Relaxed structures: Au3Ag9Sn4

The amount of Pd in Au3Ag9Sn4 was varied, by putting it in place of one Ag atom (site 4 of 9) in cells of 64 and 16 atoms. In each cell the atoms and the lattice relaxed.

Au3Ag9Sn4 (P3m1), relaxed in PBEsol:
{"group": "P3m1", "cell": {"a": 3.033, "c": 37.783}, "sites": [["Ag", "1a", 0, 0, 0.3163], ["Ag", "1a", 0, 0, 0.4348], ["Ag", "1a", 0, 0, 0.5657], ["Ag", "1a", 0, 0, 0.6843], ["Ag", "1a", 0, 0, 0.8151], ["Ag", "1b", "1/3", "2/3", 0.1254], ["Ag", "1b", "1/3", "2/3", 0.3755], ["Ag", "1b", "1/3", "2/3", 0.625], ["Ag", "1b", "1/3", "2/3", 0.8741], ["Au", "1a", 0, 0, 0.066], ["Au", "1a", 0, 0, 0.1849], ["Au", "1a", 0, 0, 0.9337], ["Sn", "1b", "1/3", "2/3", 0.2495], ["Sn", "1b", "1/3", "2/3", 0.5002], ["Sn", "1b", "1/3", "2/3", 0.7496], ["Sn", "1b", "1/3", "2/3", 0.9999]]}

Au3Ag9Sn4 (P3m1), relaxed in r2SCAN+SOC:
{"group": "P3m1", "cell": {"a": 3.068, "c": 38.241}, "sites": [["Ag", "1a", 0, 0, 0.3161], ["Ag", "1a", 0, 0, 0.434], ["Ag", "1a", 0, 0, 0.5661], ["Ag", "1a", 0, 0, 0.6844], ["Ag", "1a", 0, 0, 0.8162], ["Ag", "1b", "1/3", "2/3", 0.1252], ["Ag", "1b", "1/3", "2/3", 0.375], ["Ag", "1b", "1/3", "2/3", 0.6251], ["Ag", "1b", "1/3", "2/3", 0.875], ["Au", "1a", 0, 0, 0.0663], ["Au", "1a", 0, 0, 0.1843], ["Au", "1a", 0, 0, 0.9342], ["Sn", "1b", "1/3", "2/3", 0.0003], ["Sn", "1b", "1/3", "2/3", 0.2479], ["Sn", "1b", "1/3", "2/3", 0.5], ["Sn", "1b", "1/3", "2/3", 0.7501]]}

Au3Ag9Sn4 (P3m1), relaxed in HSE03+SOC:
{"group": "P3m1", "cell": {"a": 3.097, "c": 38.009}, "sites": [["Ag", "1a", 0, 0, 0.3143], ["Ag", "1a", 0, 0, 0.4344], ["Ag", "1a", 0, 0, 0.5651], ["Ag", "1a", 0, 0, 0.6853], ["Ag", "1a", 0, 0, 0.8164], ["Ag", "1b", "1/3", "2/3", 0.1248], ["Ag", "1b", "1/3", "2/3", 0.3743], ["Ag", "1b", "1/3", "2/3", 0.6252], ["Ag", "1b", "1/3", "2/3", 0.8762], ["Au", "1a", 0, 0, 0.0655], ["Au", "1a", 0, 0, 0.1843], ["Au", "1a", 0, 0, 0.9358], ["Sn", "1b", "1/3", "2/3", 0.0007], ["Sn", "1b", "1/3", "2/3", 0.2471], ["Sn", "1b", "1/3", "2/3", 0.4997], ["Sn", "1b", "1/3", "2/3", 0.751]]}

Au3Ag9Sn4 (P3m1), relaxed in HSE06:
{"group": "P3m1", "cell": {"a": 3.098, "c": 38.001}, "sites": [["Ag", "1a", 0, 0, 0.3145], ["Ag", "1a", 0, 0, 0.4347], ["Ag", "1a", 0, 0, 0.565], ["Ag", "1a", 0, 0, 0.6852], ["Ag", "1a", 0, 0, 0.8159], ["Ag", "1b", "1/3", "2/3", 0.125], ["Ag", "1b", "1/3", "2/3", 0.3745], ["Ag", "1b", "1/3", "2/3", 0.6251], ["Ag", "1b", "1/3", "2/3", 0.8758], ["Au", "1a", 0, 0, 0.0655], ["Au", "1a", 0, 0, 0.1846], ["Au", "1a", 0, 0, 0.9355], ["Sn", "1b", "1/3", "2/3", 0.0005], ["Sn", "1b", "1/3", "2/3", 0.2476], ["Sn", "1b", "1/3", "2/3", 0.4997], ["Sn", "1b", "1/3", "2/3", 0.7507]]}

Pd substituting for Ag (site 4 of 9) in Au3Ag9Sn4 (P3m1), 2.78% Pd, relaxed in r2SCAN:
{"group": "P3m1", "cell": {"a": 6.137, "c": 38.179}, "sites": [["Ag", "1a", 0, 0, 0.3171], ["Ag", "1a", 0, 0, 0.564], ["Ag", "1a", 0, 0, 0.6833], ["Ag", "1a", 0, 0, 0.8153], ["Ag", "1c", "2/3", "1/3", 0.1257], ["Ag", "1c", "2/3", "1/3", 0.3755], ["Ag", "1c", "2/3", "1/3", 0.6239], ["Ag", "1c", "2/3", "1/3", 0.8742], ["Ag", "3d", 0, 0.5, 0.6832], ["Ag", "3d", 0.003, 0.5015, 0.5649], ["Ag", "3d", 0.0048, 0.5024, 0.318], ["Ag", "3d", 0.1613, 0.3226, 0.3773], ["Ag", "3d", 0.1659, 0.3319, 0.6239], ["Ag", "3d", 0.1666, 0.3332, 0.8742], ["Ag", "3d", 0.1667, 0.3334, 0.1258], ["Ag", "3d", 0.5001, 0.0001, 0.8153], ["Ag", "3d", 0.5029, 0.0059, 0.4345], ["Au", "1a", 0, 0, 0.0666], ["Au", "1a", 0, 0, 0.1852], ["Au", "1a", 0, 0, 0.9337], ["Au", "3d", 0, 0.5, 0.0666], ["Au", "3d", 0.5, 0.0001, 0.9336], ["Au", "3d", 0.5001, 0.0003, 0.1852], ["Pd", "1a", 0, 0, 0.4403], ["Sn", "1c", "2/3", "1/3", 0.0002], ["Sn", "1c", "2/3", "1/3", 0.2495], ["Sn", "1c", "2/3", "1/3", 0.502], ["Sn", "1c", "2/3", "1/3", 0.7492], ["Sn", "3d", 0.166, 0.332, 0.4973], ["Sn", "3d", 0.1666, 0.3333, 0.0001], ["Sn", "3d", 0.1667, 0.3333, 0.7491], ["Sn", "3d", 0.1667, 0.3335, 0.2492]]}

Pd substituting for Ag (site 4 of 9) in Au3Ag9Sn4 (P3m1), 2.78% Pd, relaxed in PBEsol:
{"group": "P3m1", "cell": {"a": 6.064, "c": 37.673}, "sites": [["Ag", "1a", 0, 0, 0.317], ["Ag", "1a", 0, 0, 0.5638], ["Ag", "1a", 0, 0, 0.6834], ["Ag", "1a", 0, 0, 0.8146], ["Ag", "1c", "2/3", "1/3", 0.1258], ["Ag", "1c", "2/3", "1/3", 0.3758], ["Ag", "1c", "2/3", "1/3", 0.6238], ["Ag", "1c", "2/3", "1/3", 0.8738], ["Ag", "3d", 0.0024, 0.5012, 0.5645], ["Ag", "3d", 0.0041, 0.502, 0.3178], ["Ag", "3d", 0.162, 0.3239, 0.3774], ["Ag", "3d", 0.1661, 0.3321, 0.6238], ["Ag", "3d", 0.1666, 0.3332, 0.8738], ["Ag", "3d", 0.1667, 0.3335, 0.1259], ["Ag", "3d", 0.5, 0, 0.8146], ["Ag", "3d", 0.5, 0, 0.6834], ["Ag", "3d", 0.5024, 0.0049, 0.435], ["Au", "1a", 0, 0, 0.0663], ["Au", "1a", 0, 0, 0.1856], ["Au", "1a", 0, 0, 0.9336], ["Au", "3d", 0.0001, 0.5, 0.0663], ["Au", "3d", 0.5001, 0.0001, 0.9336], ["Au", "3d", 0.5003, 0.0005, 0.1856], ["Pd", "1a", 0, 0, 0.4401], ["Sn", "1c", "2/3", "1/3", 0], ["Sn", "1c", "2/3", "1/3", 0.2508], ["Sn", "1c", "2/3", "1/3", 0.5017], ["Sn", "1c", "2/3", "1/3", 0.749], ["Sn", "3d", 0.1663, 0.3326, 0.4978], ["Sn", "3d", 0.1667, 0.3333, 0.9999], ["Sn", "3d", "1/6", 0.3333, 0.7488], ["Sn", "3d", 0.1668, 0.3335, 0.2502]]}

Pd substituting for Ag (site 4 of 9) in Au3Ag9Sn4 (P3m1), 11.1% Pd, relaxed in r2SCAN:
16
Lattice="3.0751 0 0 -1.5376 2.6631 0 0 0 37.6952" pbc="T T T"
Sn 0 1.775 0.021
Au 0 0 2.551
Ag 0 1.775 4.806
Au 0 0 7.066
Sn 0 1.775 9.527
Ag 0 0 12.119
Ag 0 1.775 14.369
Pd 0 0 16.584
Sn 0 1.775 18.634
Ag 0 0 21.113
Ag 0 1.775 23.37
Ag 0 0 25.629
Sn 0 1.775 28.158
Ag 0 0 30.67
Ag 0 1.775 32.917
Au 0 0 35.179

Pd substituting for Ag (site 4 of 9) in Au3Ag9Sn4 (P3m1), 11.1% Pd, relaxed in PBEsol:
16
Lattice="3.038 0 0 -1.519 2.631 0 0 0 37.2414" pbc="T T T"
Sn 0 1.754 0.009
Au 0 0 2.503
Ag 0 1.754 4.744
Au 0 0 6.988
Sn 0 1.754 9.436
Ag 0 0 11.953
Ag 0 1.754 14.185
Pd 0 0 16.384
Sn 0 1.754 18.441
Ag 0 0 20.866
Ag 0 1.754 23.103
Ag 0 0 25.343
Sn 0 1.754 27.816
Ag 0 0 30.279
Ag 0 1.754 32.508
Au 0 0 34.753

Pd substituting for Ag (site 4 of 9) in Au3Ag9Sn4 (P3m1), 11.1% Pd, relaxed in r2SCAN+SOC:
16
Lattice="3.0716 0 0 -1.5358 2.6601 0 0 0 37.6708" pbc="T T T"
Sn 0 1.773 0.027
Au 0 0 2.547
Ag 0 1.773 4.799
Au 0 0 7.055
Sn 0 1.773 9.501
Ag 0 0 12.098
Ag 0 1.773 14.35
Pd 0 0 16.566
Sn 0 1.773 18.62
Ag 0 0 21.098
Ag 0 1.773 23.357
Ag 0 0 25.619
Sn 0 1.773 28.148
Ag 0 0 30.663
Ag 0 1.773 32.912
Au 0 0 35.171

Pd substituting for Ag (site 4 of 9) in Au3Ag9Sn4 (P3m1), 11.1% Pd, relaxed in HSE03+SOC:
16
Lattice="3.1114 0 0 -1.5557 2.6945 0 0 0 37.1981" pbc="T T T"
Sn 0 1.796 0.05
Au 0 0 2.485
Ag 0 1.796 4.73
Au 0 0 6.978
Sn 0 1.796 9.338
Ag 0 0 11.843
Ag 0 1.796 14.108
Pd 0 0 16.335
Sn 0 1.796 18.342
Ag 0 0 20.802
Ag 0 1.796 23.094
Ag 0 0 25.363
Sn 0 1.796 27.836
Ag 0 0 30.3
Ag 0 1.796 32.567
Au 0 0 34.816

Pd substituting for Ag (site 4 of 9) in Au3Ag9Sn4 (P3m1), 11.1% Pd, relaxed in HSE06:
16
Lattice="3.1152 0 0 -1.5576 2.6978 0 0 0 37.1336" pbc="T T T"
Sn 0 1.799 0.045
Au 0 0 2.478
Ag 0 1.799 4.726
Au 0 0 6.977
Sn 0 1.799 9.34
Ag 0 0 11.83
Ag 0 1.799 14.094
Pd 0 0 16.317
Sn 0 1.799 18.313
Ag 0 0 20.759
Ag 0 1.799 23.049
Ag 0 0 25.315
Sn 0 1.799 27.778
Ag 0 0 30.233
Ag 0 1.799 32.498
Au 0 0 34.749
